Relaxed structures: Cu2InGaO4

Films of Cu2InGaO4 with (10-10) faces were cut to different thicknesses. Each has the bulk's composition, and bare surfaces. The in-plane lattice was held at the bulk's, and all atoms relaxed.

Cu2InGaO4 (P-3m1), relaxed in PBEsol (Quantum ESPRESSO):
{"group": "P-3m1", "cell": {"a": 3.129, "c": 11.524}, "sites": [["Cu", "2d", "1/3", "2/3", 0.242], ["Ga", "1a", 0, 0, 0], ["In", "1b", 0, 0, 0.5], ["O", "2d", "1/3", "2/3", 0.0828], ["O", "2d", "1/3", "2/3", 0.4008]]}

The (10-10) surface of Cu2InGaO4 (P-3m1), 5.4 Å film, relaxed in PBEsol (Quantum ESPRESSO):
16
Lattice="3.1285 0 0 0 11.5236 0 0 0 17.5286" pbc="T T F"
O 0 4.626 6.354
O 0 0.997 6.68
Cu 0 2.828 6.662
In 1.564 5.512 7.358
Ga 1.564 0.289 7.535
O 0 6.829 8.128
O 0 10.523 8.193
Cu 0 8.671 8.297
Cu 1.564 2.853 9.231
O 1.564 1.001 9.336
O 1.564 4.695 9.4
Ga 0 11.234 9.994
In 0 6.012 10.171
O 1.564 10.527 10.849
Cu 1.564 8.695 10.866
O 1.564 6.898 11.175

The (10-10) surface of Cu2InGaO4 (P-3m1), 8.2 Å film, relaxed in PBEsol (Quantum ESPRESSO):
24
Lattice="3.1285 0 0 0 11.5236 0 0 0 20.2457" pbc="T T F"
O 0 4.618 6.309
Cu 0 2.811 6.648
O 0 0.969 6.738
In 1.564 5.581 7.251
Ga 1.564 0.232 7.587
O 0 6.846 8.129
Cu 0 8.688 8.386
O 0 10.547 8.358
O 1.564 4.661 9.211
Cu 1.564 2.844 9.331
O 1.564 1.014 9.35
Ga 0 0 10.123
In 0 5.762 10.123
Cu 1.564 8.679 10.915
O 1.564 10.509 10.895
O 1.564 6.863 11.035
O 0 0.976 11.888
Cu 0 2.836 11.86
O 0 4.677 12.117
Ga 1.564 11.291 12.659
In 1.564 5.942 12.994
O 0 10.555 13.508
Cu 0 8.713 13.598
O 0 6.906 13.937

The (10-10) surface of Cu2InGaO4 (P-3m1), 10.9 Å film, relaxed in PBEsol (Quantum ESPRESSO):
32
Lattice="3.1285 0 0 0 11.5236 0 0 0 22.9629" pbc="T T F"
O 0 4.585 6.26
Cu 0 2.788 6.659
O 0 0.949 6.797
In 1.564 5.551 7.196
Ga 1.564 0.237 7.662
O 0 6.857 8.042
Cu 0 8.686 8.353
O 0 10.535 8.432
O 1.564 4.682 9.166
Cu 1.564 2.853 9.337
O 1.564 1.009 9.42
In 0 5.849 10.039
Ga 0 11.475 10.197
O 1.564 6.876 11.056
Cu 1.564 8.7 11.088
O 1.564 10.535 11.053
O 0 0.989 11.91
Cu 0 2.823 11.875
O 0 4.648 11.907
Ga 1.564 0.049 12.766
In 1.564 5.675 12.924
O 0 10.515 13.543
Cu 0 8.67 13.626
O 0 6.841 13.797
O 1.564 0.988 14.531
Cu 1.564 2.838 14.61
O 1.564 4.667 14.921
Ga 0 11.287 15.301
In 0 5.972 15.767
O 1.564 10.574 16.166
Cu 1.564 8.735 16.304
O 1.564 6.939 16.703

The (10-10) surface of Cu2InGaO4 (P-3m1), 13.6 Å film, relaxed in PBEsol (Quantum ESPRESSO):
40
Lattice="3.1285 0 0 0 11.5236 0 0 0 25.68" pbc="T T F"
O 0 4.57 6.232
Cu 0 2.781 6.677
O 0 0.945 6.855
In 1.564 5.556 7.148
Ga 1.564 0.232 7.723
O 0 6.862 7.996
Cu 0 8.685 8.377
O 0 10.536 8.499
O 1.564 4.676 9.112
Cu 1.564 2.855 9.342
O 1.564 1.014 9.477
In 0 5.831 9.982
Ga 0 11.496 10.265
O 1.564 6.894 10.971
Cu 1.564 8.711 11.033
O 1.564 10.537 11.114
Cu 0 2.833 11.888
O 0 4.672 11.858
O 0 0.986 11.982
Ga 1.564 0 12.84
In 1.564 5.762 12.84
O 0 10.538 13.698
O 0 6.852 13.822
Cu 0 8.691 13.792
O 1.564 0.987 14.566
Cu 1.564 2.812 14.647
O 1.564 4.63 14.709
Ga 0 0.028 15.415
In 0 5.692 15.698
O 1.564 10.509 16.203
Cu 1.564 8.669 16.339
O 1.564 6.848 16.568
O 0 0.987 17.181
Cu 0 2.839 17.303
O 0 4.661 17.684
Ga 1.564 11.292 17.957
In 1.564 5.968 18.532
O 0 10.579 18.825
Cu 0 8.742 19.003
O 0 6.954 19.448
